Monoclinic BaSrCaB2O6 from first principles

This crystal was derived from Ba2CaB2O6 (C2/m) by replacing 50% of the Ba by Sr in an ordered pattern.

Method
Structure relaxed by r2SCAN in our DFT code. Also run on that structure: the hybrid HSE06 (Quantum ESPRESSO). Relaxed separately: PBEsol (our DFT code) and the machine-learned potential SevenNet-0.

Computing times, on virtual CPUs of a shared AMD EPYC server
Method | k-points | One run
r2SCAN (our DFT code) | 5×5×4 | 74 s on 1 CPU
PBEsol (our DFT code) | 5×5×4 | 34 s on 1 CPU
r2SCAN+D4 (our DFT code) | 5×5×4 | 29 s on 1 CPU
TASK (GPAW) | 5×5×4 | not given
HSE06 (Quantum ESPRESSO) | 3×3×2 | not given
HSEsol (VASP) | 3×3×2 | not given
HSE06+BSE (VASP) | 5×5×4 | not given
SevenNet-0 | n/a | under 1 s on 1 CPU
One run is the wall time to compute the 11-atom cell from scratch, at fixed geometry with those k-points, plus any analysis of its bands, orbitals and charges, which differs between methods. The time of a method with +BSE in its name includes its semilocal bands and screening, but not the run whose gap it borrows.

Structure
Monoclinic, Cm (No. 8), with a = 9.508 Å, b = 5.364 Å, c = 6.559 Å, β = 119.5°
B 2a (0.445, 0, 0.247), 2a (0.556, 0, 0.751)
O 2a (0.279, 0, 0.144), 2a (0.719, 0, 0.822), 4b (0.029, 0.276, 0.292), 4b (0.473, 0.221, 0.721)
Ca 2a (0.999, 0, 0.001)
Sr 2a (0.208, 0, 0.691)
Ba 2a (0.792, 0, 0.319)

Ca has 6 O at 2.29 to 2.35 Å.

Properties
Property | r2SCAN | HSE06 | PBEsol | SevenNet-0
Band gap (eV) | 4.64 | 5.63 | 3.99 | n/a
Formation energy (eV/atom) | −3.097 | n/a | −2.929 | −2.903
Volume per atom (Å³) | 13.23 | n/a | 12.97 | 13.68
Mean static permittivity | 12.0 | n/a | 13.1 | n/a
Bulk modulus (GPa) | n/a | n/a | 91 | 77
Harmonic-mean electron mass (m_e) | 0.633 | n/a | 0.601 | n/a
Mean electronic permittivity | 3.13 | n/a | 3.39 | n/a
Shear modulus (GPa) | n/a | n/a | 39 | 35

In r2SCAN the gap is direct; the valence edge is mainly O p. Excitons were added by the Bethe-Salpeter equation (HSE06+BSE, in VASP), on PBEsol bands moved rigidly to the gap of HSE06. The equation's k-mesh and limited bands can put its refractive index 5% off, or 10% near the absorption edge. HSE06's gap is often 1 to 3 eV too narrow in a wide-gap crystal, and about 1 eV in a thin film, which puts the excitons too low by as much, and an index up to 15% too high. In HSE06+BSE, the mean refractive index at 589 nm is 1.88.

Stability
At 0 K, r2SCAN finds no imaginary vibration at the zone centre. Its r2SCAN energy of mixing from Ba2CaB2O6 and Sr2CaB2O6 in the C2/m structure is +10 meV/atom.